Crystal record: DyPt6Ni2As2 (C2/m)

The starting structure is that of DyPt8P2 (C2/m), with the Pt on one of its sites replaced by Ni, and P replaced by As.

Method
VASP relaxed the atoms and the lattice in PBE, with PBE PAW potentials (Ni_pv, As, Dy_3, Pt), a 520 eV cutoff, Gaussian smearing of 0.1 eV and 7×7×7 k-points along the computed cell's own vectors. The spins are collinear and spin–orbit coupling is left out, so no moment has an orbital part. An atom's moment is the part within a sphere round it, so the atoms' moments needn't add up to the cell's.

Computing times, on virtual CPUs of a shared Intel Xeon server
Method | k-points | Work | Runs | Total CPU time
PBE (VASP) | 7×7×7 | 1 cell of 11 atoms, relaxed | 8 | 10 h
A total includes any relaxation, mostly from another method's geometry, and further runs for band edges, spin states, other properties or references, whose cells and meshes can differ.

The 4f electrons of Dy are frozen in the core, as in Dy³⁺, so no computed moment includes theirs. By Hund's rules the free ion has 10 μB, from spin and orbit together, and a crystal's field can lower that. The PBE formation energy is against the pure elements, each relaxed by the same method, and has no fitted corrections. In a test on known compounds, such values lay typically 0.05 eV per atom from measured enthalpies, and over 0.18 in one case of ten. It doesn't show whether the crystal is stable against other compounds.

Results
Property | Method and value
Net spin moment of the 11-atom cell, without the 4f electrons of Dy | PBE gives 0.00 μB
Formation energy | PBE gives −0.495 eV/atom
Volume | PBE gives 16.27 Å³ per atom

In PBE the state given has no atom with a moment of 0.1 μB or more, and no gap or one of under 0.1 eV. Its spins started with sizes of 1.5 μB on Ni. The crystal was first relaxed from a start with parallel spins, and two other patterns of signs were then tried at that geometry. Both ended with much the same moments as the first. An order that wasn't tried may lie lower. The relaxation kept the symmetry of the atoms and their starting spins. Any distortions of under 0.02 Å were then averaged out.

Structure
The crystal is monoclinic, C2/m (No. 12), with a = 11.899 Å, b = 4.188 Å, c = 8.814 Å, β = 125.4°. These and the sites are of the conventional cell, and the computed one has 11 atoms.

Element | Site | Position | Spin moment in PBE, without the 4f electrons of Dy (μB)
Ni | 4i | 0.1648, 0, 0.8321 | 0.00
As | 4i | 0.0622, 0, 0.2660 | 0.00
Dy | 2d | 0, 1/2, 1/2 | 0.00
Pt | 4i | 0.2319, 0, 0.5975 | 0.00
Pt | 4i | 0.2110, 0, 0.1614 | 0.00
Pt | 4i | 0.4339, 0, 0.0942 | 0.00